Relaxed structures: In2AsSb

Films of In2AsSb with (11-20) faces were cut to different thicknesses. Each has the bulk's composition, and bare surfaces. The in-plane lattice was held at the bulk's, and all atoms relaxed.

The (11-20) surface of In2AsSb (P3m1), 4.4 Å film, relaxed in PBEsol (VASP):
8
Lattice="7.3244 0 0 0 7.7073 0 0 0 15.2245" pbc="T T F"
Sb 4.711 1.171 6.066
As 1.068 6.53 6.368
In 7.241 0.997 7.256
In 3.475 6.716 7.34
In 3.475 2.863 7.884
In 7.241 4.851 7.969
As 1.068 2.676 8.856
Sb 4.711 5.025 9.158

The (11-20) surface of In2AsSb (P3m1), 6.7 Å film, relaxed in PBEsol (VASP):
12
Lattice="7.3244 0 0 0 7.7073 0 0 0 17.449" pbc="T T F"
Sb 4.605 1.516 6.141
As 0.949 6.288 6.364
In 3.442 6.815 6.909
In 7.202 0.884 6.985
In 3.722 2.375 8.724
As 1.026 2.57 8.724
Sb 4.723 5.068 8.724
In 0.291 5.226 8.724
In 7.202 0.884 10.464
In 3.442 6.815 10.54
As 0.949 6.288 11.085
Sb 4.605 1.516 11.308

The (11-20) surface of In2AsSb (P3m1), 8.9 Å film, relaxed in PBEsol (VASP):
16
Lattice="7.3244 0 0 0 7.7073 0 0 0 19.6735" pbc="T T F"
Sb 4.605 1.435 6.04
As 0.937 6.348 6.452
In 7.126 0.894 7.126
In 3.413 6.853 7.065
In 3.67 2.453 8.51
As 1.01 2.591 8.737
In 0.221 5.176 8.704
Sb 4.683 5.078 8.809
Sb 4.683 1.224 10.864
As 1.01 6.445 10.937
In 0.221 1.322 10.97
In 3.67 6.307 11.164
In 7.126 4.748 12.548
In 3.413 2.999 12.609
As 0.937 2.495 13.221
Sb 4.605 5.289 13.634
